Computed properties of K2BiAsSnS6 (P3)

K2BiAsSnS6 was built from K2As2SnS6 (P-3) by replacing 50% of the As by Bi in an ordered pattern.

We optimised the atoms and lattice with plane-wave LDA in VASP, keeping the symmetry. We then ran G0W0@PBE (VASP) on the result. For comparison we relaxed it with the machine-learned potential MACE-MPA-0.

Computing times, on virtual CPUs of a shared server
Method | k-points | One run
LDA (VASP) | 5×5×4 | not given
r2SCAN (GPAW) | 5×5×4 | 11 min on 8 CPUs
HSE06@PBE (GPAW) | 3×3×2 | 69 s on 4 CPUs
G0W0@PBE (VASP) | 2×2×2 | not given
MACE-MPA-0 | n/a | under 1 s on 1 CPU
One run is the wall time to compute the 11-atom cell from scratch, at fixed geometry with those k-points, plus any analysis of its bands, orbitals and charges, which differs between methods.

The G0W0@PBE k-mesh misses a band edge, which was reached by a step of 0.21 eV along the LDA bands. Spin-orbit coupling is left out of the properties listed below, though the crystal holds Bi. The formation energy's elemental references include the S8 molecule.

The crystal is trigonal (P3). Its primitive cell in POSCAR format:
K2BiAsSnS6
1.0
6.6477 0 0
-3.3238 5.7571 0
0 0 7.2471
S K Bi As Sn
6 2 1 1 1
Direct
0.2911 0.9623 0.2112
0.928 0.6589 0.7968
0.7309 0.072 0.7968
0.3411 0.2691 0.7968
0.6713 0.7089 0.2112
0.0377 0.3287 0.2112
0.3333 0.6667 0.5301
0.6667 0.3333 0.4556
0.3333 0.6667 0.0038
0.6667 0.3333 0.9713
0 0 0.0153

At 0 K, LDA finds no imaginary vibration at the zone centre. Its LDA energy of mixing from K2As2SnS6 and K2Bi2SnS6 in the P-3 structure is +19 meV/atom.

Property | Method and value
Band gap (eV) | LDA gives 1.29, G0W0@PBE gives 2.32
Formation energy (eV/atom) | LDA gives −0.718, MACE-MPA-0 gives −0.616
Volume per atom (Å³) | LDA gives 25.21, MACE-MPA-0 gives 27.74
Mean static permittivity | LDA gives 19.0
Bulk modulus (GPa) | LDA gives 36, MACE-MPA-0 gives 25

In LDA the gap is indirect; the valence edge is mainly S p; the conduction edge is mainly S p and Sn s.